Relaxed structures: ZrSe3

In a sheet of ZrSe3, one Se atom in 24 (4-fold site) was replaced by P or Cl. All runs used one cell of 32 atoms, in which the atoms and the in-plane lattice relaxed.

A sheet of ZrSe3, relaxed in PBE (VASP):
32
Lattice="-5.4827 7.56 0 -5.4827 -7.56 0 0 0 19.2931" pbc="T T F"
Se -8.66 -2.835 6.531
Se -6.282 -2.835 6.531
Se -3.177 -2.835 6.531
Se -8.66 0.945 6.531
Se -6.282 0.945 6.531
Se -3.177 0.945 6.531
Se -0.8 0.945 6.531
Se -6.282 4.725 6.531
Zr -7.471 -4.725 8.161
Zr -7.471 -0.945 8.161
Zr -1.988 -0.945 8.161
Zr -7.471 2.835 8.161
Se -4.73 -4.725 9.132
Se -10.212 -0.945 9.132
Se -4.73 -0.945 9.132
Se -4.73 2.835 9.132
Se -7.471 -2.835 10.161
Se -7.471 0.945 10.161
Se -1.988 0.945 10.161
Se -7.471 4.725 10.161
Zr -4.73 -2.835 11.132
Zr -10.212 0.945 11.132
Zr -4.73 0.945 11.132
Zr -4.73 4.725 11.132
Se -5.919 -4.725 12.762
Se -3.541 -4.725 12.762
Se -9.024 -0.945 12.762
Se -5.919 -0.945 12.762
Se -3.541 -0.945 12.762
Se -5.919 2.835 12.762
Se -3.541 2.835 12.762
Se -5.919 6.615 12.762

P substituting for Se (4-fold site) in a sheet of ZrSe3, 1 in 24, relaxed in PBE (VASP):
32
Lattice="-5.4564 7.4998 0 -5.4564 -7.4998 0 0 0 19.2931" pbc="T T F"
Se -8.615 -2.82 6.521
Se -6.225 -2.82 6.529
Se -3.189 -2.82 6.529
Se -8.645 0.946 6.529
Se -6.256 0.945 6.521
Se -3.158 0.945 6.521
Se -0.769 0.946 6.529
Se -6.256 4.68 6.521
Zr -7.435 -0.937 8.136
Zr -1.979 -0.937 8.136
Zr -7.371 -4.687 8.166
Zr -7.5 2.812 8.166
P -4.707 -4.687 9.126
Se -10.164 -0.926 9.114
Se -4.707 -0.949 9.114
Se -4.707 2.812 9.13
Se -7.429 -2.805 10.169
Se -7.442 0.93 10.169
Se -1.972 0.93 10.169
Se -7.442 4.695 10.169
Zr -4.707 -2.857 11.119
Zr -4.707 0.934 11.147
Zr -10.164 0.982 11.119
Zr -4.707 4.691 11.147
Se -5.897 -4.687 12.795
Se -3.517 -4.687 12.795
Se -5.897 -0.95 12.762
Se -3.517 -0.95 12.762
Se -8.974 -0.925 12.762
Se -5.897 2.812 12.777
Se -3.517 2.812 12.777
Se -5.897 6.575 12.762

Cl substituting for Se (4-fold site) in a sheet of ZrSe3, 1 in 24, relaxed in PBE (VASP):
32
Lattice="-5.4066 7.541 0 -5.4066 -7.541 0 0 0 19.2931" pbc="T T F"
Se -8.591 -2.824 6.515
Se -6.15 -2.848 6.535
Se -3.178 -2.848 6.535
Se -6.144 0.939 6.515
Se -3.184 0.939 6.515
Se -8.585 0.963 6.535
Se -0.743 0.963 6.535
Se -6.144 4.717 6.515
Zr -7.42 -4.713 8.13
Zr -7.367 -0.943 8.125
Zr -1.961 -0.943 8.125
Zr -7.315 2.828 8.13
Se -4.664 -0.959 9.139
Se -10.071 -0.926 9.139
Cl -4.664 -4.713 9.225
Se -4.664 2.828 9.151
Se -7.363 -2.836 10.139
Se -7.372 0.951 10.139
Se -1.957 0.951 10.139
Se -7.372 4.705 10.139
Zr -4.664 -2.765 11.18
Zr -10.071 0.879 11.18
Zr -4.664 0.935 11.17
Zr -4.664 4.721 11.17
Se -5.854 -4.713 12.74
Se -3.474 -4.713 12.74
Se -8.807 -0.945 12.751
Se -5.928 -0.94 12.751
Se -3.401 -0.94 12.751
Se -5.855 2.828 12.793
Se -3.474 2.828 12.793
Se -5.928 6.596 12.751
